Computed properties of Ca3LaNi8 (R3m)

The starting structure is a calculated one from the Alexandria database (agm005985436).

How was it computed?
Structure relaxed by r2SCAN in the program VASP. Relaxed separately: PBEsol (VASP) and the machine-learned potential SevenNet-0.

Computing times, on virtual CPUs of a shared Intel Xeon server
Method | k-points | One run
r2SCAN (VASP) | 8×8×8 | not given
r2SCAN (GPAW) | 8×8×8 | 2.9 h on 8 CPUs
PBEsol (VASP) | 8×8×8 | not given
TM (VASP) | 8×8×8 | not given
SevenNet-0 | n/a | under 1 s on 1 CPU
One run is the wall time to compute the 12-atom cell from scratch, at fixed geometry with those k-points, plus any analysis of its bands, orbitals and charges, which differs between methods.

The properties listed below are for a state with no moment on Ni. The density of states is a broadened average over interpolated bands, and can be 20% or more from the value at the Fermi level itself. The k-mesh alone can make changes of about 3% in the density of states, so its trend here is hardly resolved.

What does the calculation predict?
Property | r2SCAN | PBEsol | SevenNet-0
Formation energy (eV/atom) | −0.167 | −0.223 | −0.245
Volume per atom (Å³) | 15.34 | 14.97 | 15.76
Bulk modulus (GPa) | n/a | n/a | 97
Density of states within 0.4 eV of E_F (states/eV per atom) | 0.75 | 0.77 | n/a

It has no band gap in r2SCAN, and the states at the Fermi level are mainly Ni d.

What is known of its stability?
At 0 K, SevenNet-0 finds no imaginary vibration in a supercell of 48 atoms.

Where are the atoms?
The crystal is trigonal (R3m). Its primitive cell in POSCAR format:
Ca3LaNi8
1.0
-2.5333 4.3878 0
2.5333 4.3878 0
2.5333 -1.4626 -8.2805
Ca Ni La
3 8 1
Direct
0.9998 0.0001 0.9996
0.2461 0.8769 0.3692
0.9888 0.5056 0.4833
0.6206 0.6897 0.9309
0.6181 0.1909 0.4272
0.1168 0.9416 0.6773
0.6189 0.4395 0.6773
0.6189 0.9416 0.6773
0.1198 0.4401 0.1799
0.62 0.9399 0.1799
0.62 0.4401 0.1799
0.2424 0.3788 0.8636